Relaxed structures: Ca3AuIn3Ge2

One point defect at a time was put into Ca3AuIn3Ge2: In vacancy; H interstitial; B interstitial. The perfect cell has 27 atoms. Its lattice was held, and the atoms relaxed.

A neutral In vacancy in Ca3AuIn3Ge2 (P31m), 27-atom cell, relaxed in r2SCAN:
26
Lattice="-7.3741 0 -4.4928 3.687 6.3861 -4.4928 3.687 -6.3861 -4.4928" pbc="T T T"
Ca 3.142 0 -9.094
Ca -1.577 -2.676 -8.983
Au -0.017 0 -9.011
Ca -1.577 2.676 -8.983
Ge 3.67 -2.142 -6.754
In 0.897 -1.602 -6.811
In 5.578 0 -6.807
In 0.897 1.602 -6.811
Ge 3.67 2.142 -6.754
In -2.752 -4.701 -6.673
Ge 0.005 -4.229 -6.734
Ge -3.76 -2.099 -6.73
In -1.877 0 -6.683
Ge -3.76 2.099 -6.73
Ge 0.005 4.229 -6.734
In -2.752 4.701 -6.673
Au 0.131 0 -4.55
Ca 2.122 -3.728 -4.519
Ca -1.538 -2.587 -4.465
Ca 3.122 0 -4.521
Ca -1.538 2.587 -4.465
Ca 2.122 3.728 -4.519
Au -7.224 0 -4.411
Ca -4.204 0 -4.361
In 0.838 -1.53 -2.234
In 0.838 1.53 -2.234

A neutral In vacancy in Ca3AuIn3Ge2 (P31m), 27-atom cell, relaxed in PBEsol:
26
Lattice="-7.3154 0 -4.4552 3.6577 6.3354 -4.4552 3.6577 -6.3354 -4.4552" pbc="T T T"
Ca 3.119 0 -9.005
Ca -1.564 -2.662 -8.906
Au -0.02 0 -8.932
Ca -1.564 2.662 -8.906
In 0.89 -1.594 -6.751
In 0.89 1.594 -6.751
Ge 0.027 -4.217 -6.678
Ge -3.73 -2.085 -6.673
Ge 3.642 -2.122 -6.696
In 5.531 0 -6.743
Ge -3.73 2.085 -6.673
Ge 3.642 2.122 -6.696
Ge 0.027 4.217 -6.678
In -2.724 -4.678 -6.622
In -1.855 0 -6.637
In -2.724 4.678 -6.622
Ca 2.107 -3.693 -4.472
Au 0.113 0 -4.51
Ca 3.093 0 -4.48
Ca 2.107 3.693 -4.472
Ca -1.526 -2.577 -4.44
Au -7.181 0 -4.379
Ca -1.526 2.577 -4.44
Ca -4.172 0 -4.341
In 0.816 -1.517 -2.215
In 0.816 1.517 -2.215

A neutral H interstitial in Ca3AuIn3Ge2 (P31m), 27-atom cell, relaxed in r2SCAN:
{"group": "R3", "cell": {"a": 12.772, "c": 13.478}, "sites": [["Au", "9b", 0.0009, 0.6673, 0.3288], ["Ca", "9b", 0.0551, 0.1938, 0.6635], ["Ca", "9b", 0.0564, 0.1983, 0.3298], ["Ca", "9b", 0.0571, 0.1996, 0.9964], ["Ge", "3a", 0, 0, 0.1534], ["Ge", "3a", 0, 0, 0.4958], ["Ge", "3a", 0, 0, 0.8347], ["Ge", "9b", 0.0002, 0.3329, 0.4969], ["H", "3a", 0, 0, 0.2755], ["In", "9b", 0.1623, 0.7504, 0.8277], ["In", "9b", 0.1659, 0.7488, 0.1625], ["In", "9b", 0.1667, 0.7502, 0.4968]]}

A neutral H interstitial in Ca3AuIn3Ge2 (P31m), 27-atom cell, relaxed in PBEsol:
{"group": "R3", "cell": {"a": 12.671, "c": 13.366}, "sites": [["Au", "9b", 0.0007, 0.667, 0.9954], ["Ca", "9b", 0.0547, 0.1937, 0.3301], ["Ca", "9b", 0.056, 0.1979, 0.9961], ["Ca", "9b", 0.0563, 0.1988, 0.663], ["Ge", "3a", 0, 0, 0.1621], ["Ge", "3a", 0, 0, 0.5007], ["Ge", "3a", 0, 0, 0.8203], ["Ge", "9b", 0.0001, 0.3327, 0.1634], ["H", "3a", 0, 0, 0.9468], ["In", "9b", 0.1632, 0.7507, 0.4946], ["In", "9b", 0.1659, 0.7489, 0.8289], ["In", "9b", 0.1665, 0.7501, 0.1631]]}

A neutral B interstitial in Ca3AuIn3Ge2 (P31m), 27-atom cell, relaxed in r2SCAN:
28
Lattice="-7.3741 0 -4.4928 3.687 6.3861 -4.4928 3.687 -6.3861 -4.4928" pbc="T T T"
Au -0.033 0 -13.393
In 0.968 -1.576 -11.184
In 0.968 1.576 -11.184
Ca -1.599 -2.66 -8.878
B -1.769 0 -8.856
Au 0.314 0 -8.932
Ca 3.232 0 -8.943
Ca -1.599 2.66 -8.878
Ge 0.029 -4.214 -6.684
Ge 3.658 -2.178 -6.686
In 0.964 -1.577 -6.65
In 5.441 0 -6.675
In 0.964 1.577 -6.65
Ge 3.658 2.178 -6.686
Ge 0.029 4.214 -6.684
Ge -3.755 -2.196 -6.618
In -1.975 0 -6.561
Ge -3.755 2.196 -6.618
Ca 2.137 -3.724 -4.402
Ca -1.548 -2.683 -4.449
Ca -4.333 0 -4.395
Au -0.022 0 -4.436
Ca 3.024 0 -4.388
Ca -1.548 2.683 -4.449
Ca 2.137 3.724 -4.402
In 0.89 -1.592 -2.16
In -1.827 0 -2.206
In 0.89 1.592 -2.16

A neutral B interstitial in Ca3AuIn3Ge2 (P31m), 27-atom cell, relaxed in PBEsol:
28
Lattice="-7.3154 0 -4.4552 3.6577 6.3354 -4.4552 3.6577 -6.3354 -4.4552" pbc="T T T"
Au -0.034 0 -13.285
In 0.952 -1.568 -11.094
In 0.952 1.568 -11.094
Ca 3.209 0 -8.867
Ca -1.578 -2.632 -8.805
B -1.779 0 -8.789
Au 0.312 0 -8.849
Ca -1.578 2.632 -8.805
Ge 0.026 -4.187 -6.625
Ge -3.717 -2.168 -6.57
Ge 3.633 -2.156 -6.624
In 0.948 -1.567 -6.589
In 5.416 0 -6.633
In 0.948 1.567 -6.589
Ge -3.717 2.168 -6.57
Ge 3.633 2.156 -6.624
Ge 0.026 4.187 -6.625
In -1.94 0 -6.502
Ca 2.118 -3.688 -4.366
Ca -1.54 -2.668 -4.41
Ca -4.294 0 -4.359
Au -0.022 0 -4.391
Ca 2.995 0 -4.356
Ca -1.54 2.668 -4.41
Ca 2.118 3.688 -4.366
In -1.817 0 -2.189
In 0.885 -1.578 -2.138
In 0.885 1.578 -2.138
